Relaxed structures: Mn3FeSi4

Shear strain was applied to Mn3FeSi4 between [1-100] and [11-20]. The strain is the decrease of the right angle between them, in hundredths of a radian. Indices refer to the conventional cell of the ordered crystal (R3). On the cubic axes of the simpler crystal in which Mn and Fe aren't told apart, [11-20] is of the type <110> and [1-100] is of the type <211>. Only the atoms relaxed in the strained cells.

Mn3FeSi4 (R3), +1.5% shear strain between [1-100] and [11-20], spin-polarized, relaxed in PBEsol (VASP):
8
Lattice="1.8439 3.1665 2.5636 -3.6406 -0.0273 2.5636 1.7966 -3.1392 2.5636" pbc="T T T"
Si -0.005 0.001 2.662
Mn 1.72 -1.57 3.493
Mn -2.246 -0.725 3.49
Mn 0.523 2.293 3.492
Si -0.574 -2.166 4.241
Si 2.163 0.613 4.241
Si -1.582 1.558 4.239
Fe 0.002 -0.002 4.906

Mn3FeSi4 (R3), +3% shear strain between [1-100] and [11-20], spin-polarized, relaxed in PBEsol (VASP):
8
Lattice="1.8676 3.1801 2.5636 -3.6406 -0.0546 2.5636 1.773 -3.1255 2.5636" pbc="T T T"
Si -0.011 0.001 2.662
Mn 1.708 -1.557 3.494
Mn -2.254 -0.743 3.488
Mn 0.54 2.294 3.492
Si -0.588 -2.168 4.241
Si 2.17 0.63 4.241
Si -1.569 1.549 4.239
Fe 0.004 -0.005 4.906

Mn3FeSi4 (R3), +4.5% shear strain between [1-100] and [11-20], spin-polarized, relaxed in PBEsol (VASP):
8
Lattice="1.8912 3.1938 2.5636 -3.6406 -0.0819 2.5636 1.7493 -3.1119 2.5636" pbc="T T T"
Si -0.016 0 2.662
Mn 1.696 -1.545 3.495
Mn -2.262 -0.759 3.486
Mn 0.556 2.294 3.492
Si -0.601 -2.168 4.242
Si 2.178 0.647 4.242
Si -1.557 1.539 4.238
Fe 0.006 -0.008 4.906
